Crystal record: Gd3Sc3TeO12 (R3)

Gd3Sc3TeO12 was built from Y6TeO12 (R-3) by replacing Y by Gd, then replacing 50% of the Gd by Sc in an ordered pattern.

Our DFT code relaxed the cell in PBEsol, with our DFT code's soft PAW datasets, plane waves to 420 eV, Gaussian smearing of 0.02 eV. A copy was also relaxed with the hybrid HSE06 (our DFT code).

Computing times, on virtual CPUs of a shared AMD EPYC server
Method | k-points | One run
PBEsol (our DFT code) | 3×3×3 | 60 s on 1 CPU
r2SCAN (our DFT code) | 3×3×3 | 75 s on 1 CPU
HSE06 (our DFT code) | 3×3×3 | 76 s on 4 CPUs
HISS (our DFT code) | 3×3×3 | 84 s on 4 CPUs
One run is the wall time to compute the 19-atom cell from scratch, at fixed geometry with those k-points, plus any analysis of its bands, orbitals and charges, which differs between methods. Semilocal runs correct the energies, forces and stresses of HSE06 (our DFT code) and HISS (our DFT code) for a coarse k-mesh, and a single run's time leaves them out.

Spin-orbit coupling is left out of the properties listed below, though the crystal holds Te. PBEsol: Without U the 4f levels lie too near the Fermi level. HSE06: An open 4f shell can settle in one of several states, which need not be the lowest. The HSE06 k-mesh is coarse, which can put its gap about 0.05 eV off. Bulk Gd3Sc3TeO12 was computed with parallel spins. At its relaxed geometry under PBEsol, one antiparallel start ends within 15 meV per magnetic atom, so the true order is left open.

{"space_group": "R3 (No. 146, hexagonal axes)", "abc_angstrom": [9.546, 9.546, 9.075], "angles": [90, 90, 120], "sites": [["O", "9b", 0.1277, 0.428, 0.2603], ["O", "9b", 0.1783, 0.2058, 0.394], ["O", "9b", 0.1909, 0.0392, 0.1177], ["O", "9b", 0.4795, 0.2918, 0.223], ["Sc", "9b", 0.1229, 0.4209, 0.0248], ["Gd", "9b", 0.0773, 0.6244, 0.3106], ["Te", "3a", 0, 0, 0.0091]]}

At 0 K, PBEsol finds no imaginary vibration at the zone centre. Its PBEsol energy of mixing from Gd6TeO12 and Sc6TeO12 in the R-3 structure is +23 meV/atom.

Band gap (eV): PBEsol gives 2.75, HSE06 gives 5.08
Formation energy (eV/atom): PBEsol gives −3.116, HSE06 gives −3.144
Spin moment per atom (μB): PBEsol gives 1.11, HSE06 gives 1.11
Volume per atom (Å³): PBEsol gives 12.56, HSE06 gives 12.75

In PBEsol the valence edge is mainly O p and Gd f. SOGGA11 in the program VASP disagrees on the volume per atom, giving 13.81 Å³.